Relaxed structures: Ga2Hf2O7

In Ga2Hf2O7, every Ga atom was replaced by Al or In. Each began in the structure of Ga2Hf2O7, and the atoms and the lattice relaxed within its symmetry.

Ga2Hf2O7 (C2/m), unstable to distortion according to a learned potential, relaxed in PBEsol:
{"group": "C2/m", "cell": {"a": 7.507, "b": 7.127, "c": 5.207, "beta": 103.89}, "sites": [["Ga", "4g", 0, 0.3025, 0], ["Hf", "4i", 0.2408, 0.5, 0.5217], ["O", "2c", 0, 0, 0.5], ["O", "4i", 0.0277, 0.5, 0.757], ["O", "8j", 0.2041, 0.2356, 0.2432]]}

Ga2Hf2O7 (C2/m), unstable to distortion according to a learned potential, relaxed in r2SCAN:
{"group": "C2/m", "cell": {"a": 7.524, "b": 7.168, "c": 5.225, "beta": 104.4}, "sites": [["Ga", "4g", 0, 0.3042, 0], ["Hf", "4i", 0.2422, 0.5, 0.5251], ["O", "2c", 0, 0, 0.5], ["O", "4i", 0.0261, 0.5, 0.7581], ["O", "8j", 0.2027, 0.2333, 0.2417]]}

Ga2Hf2O7 (C2/m), unstable to distortion according to a learned potential, relaxed in r2SCAN+rVV10:
{"group": "C2/m", "cell": {"a": 7.516, "b": 7.092, "c": 5.183, "beta": 103.66}, "sites": [["Ga", "4g", 0, 0.3022, 0], ["Hf", "4i", 0.2402, 0.5, 0.5205], ["O", "2c", 0, 0, 0.5], ["O", "4i", 0.0296, 0.5, 0.7581], ["O", "8j", 0.2034, 0.2369, 0.2423]]}

Al2Hf2O7 (C2/m), unstable to distortion according to a learned potential, relaxed in HSE06:
{"group": "C2/m", "cell": {"a": 7.511, "b": 7.295, "c": 5.239, "beta": 107.92}, "sites": [["Al", "4g", 0, 0.3184, 0], ["Hf", "4i", 0.2497, 0, 0.4588], ["O", "2c", 0, 0, 0.5], ["O", "4i", 0.0199, 0.5, 0.7691], ["O", "8j", 0.1924, 0.2232, 0.2294]]}

Al2Hf2O7 (C2/m), unstable to distortion according to a learned potential, relaxed in PBEsol:
{"group": "C2/m", "cell": {"a": 7.499, "b": 7.17, "c": 5.182, "beta": 106.51}, "sites": [["Al", "4g", 0, 0.3147, 0], ["Hf", "4i", 0.2459, 0.5, 0.5327], ["O", "2c", 0, 0, 0.5], ["O", "4i", 0.0252, 0.5, 0.7676], ["O", "8j", 0.1957, 0.2282, 0.2329]]}

Al2Hf2O7 (C2/m), unstable to distortion according to a learned potential, relaxed in r2SCAN+rVV10:
{"group": "C2/m", "cell": {"a": 7.518, "b": 7.123, "c": 5.155, "beta": 106.33}, "sites": [["Al", "4g", 0, 0.3151, 0], ["Hf", "4i", 0.2453, 0.5, 0.5308], ["O", "2c", 0, 0, 0.5], ["O", "4i", 0.0284, 0.5, 0.769], ["O", "8j", 0.1946, 0.2303, 0.233]]}

In2Hf2O7 (C2/m), relaxed in HSE06:
{"group": "C2/m", "cell": {"a": 6.752, "b": 9.107, "c": 5.492, "beta": 100.33}, "sites": [["Hf", "4i", 0.2439, 0.5, 0.6011], ["In", "4g", 0, 0.3094, 0], ["O", "2c", 0, 0, 0.5], ["O", "4i", 0.0578, 0.5, 0.2637], ["O", "8j", 0.2309, 0.1805, 0.2004]]}

In2Hf2O7 (C2/m), relaxed in r2SCAN+rVV10:
{"group": "C2/m", "cell": {"a": 6.785, "b": 8.925, "c": 5.465, "beta": 99.56}, "sites": [["Hf", "4i", 0.2415, 0.5, 0.5937], ["In", "4g", 0, 0.3066, 0], ["O", "2c", 0, 0, 0.5], ["O", "4i", 0.0569, 0.5, 0.2612], ["O", "8j", 0.2349, 0.1847, 0.2079]]}

In2Hf2O7 (C2/m), held on the lattice of Ga2Hf2O7, relaxed in HSE06:
{"group": "C2/m", "cell": {"a": 7.525, "b": 7.217, "c": 5.251, "beta": 104.94}, "sites": [["Hf", "4i", 0.237, 0.5, 0.5223], ["In", "4g", 0, 0.2768, 0], ["O", "2c", 0, 0, 0.5], ["O", "4i", 0.01, 0.5, 0.7442], ["O", "8j", 0.2385, 0.2339, 0.2544]]}

In2Hf2O7 (C2/m), held on the lattice of Ga2Hf2O7, relaxed in PBEsol:
{"group": "C2/m", "cell": {"a": 7.507, "b": 7.126, "c": 5.207, "beta": 103.88}, "sites": [["Hf", "4i", 0.2332, 0.5, 0.5189], ["In", "4g", 0, 0.2702, 0], ["O", "2c", 0, 0, 0.5], ["O", "4i", 0.014, 0.5, 0.744], ["O", "8j", 0.2413, 0.241, 0.2552]]}

In2Hf2O7 (C2/m), held on the lattice of Ga2Hf2O7, relaxed in r2SCAN:
{"group": "C2/m", "cell": {"a": 7.523, "b": 7.167, "c": 5.224, "beta": 104.4}, "sites": [["Hf", "4i", 0.2347, 0.5, 0.5206], ["In", "4g", 0, 0.2725, 0], ["O", "2c", 0, 0, 0.5], ["O", "4i", 0.0115, 0.5, 0.7444], ["O", "8j", 0.2408, 0.2377, 0.2547]]}

In2Hf2O7 (C2/m), held on the lattice of Ga2Hf2O7, relaxed in r2SCAN+rVV10:
{"group": "C2/m", "cell": {"a": 7.516, "b": 7.092, "c": 5.183, "beta": 103.66}, "sites": [["Hf", "4i", 0.2324, 0.5, 0.5176], ["In", "4g", 0, 0.269, 0], ["O", "2c", 0, 0, 0.5], ["O", "4i", 0.0145, 0.5, 0.7448], ["O", "8j", 0.2409, 0.2416, 0.254]]}
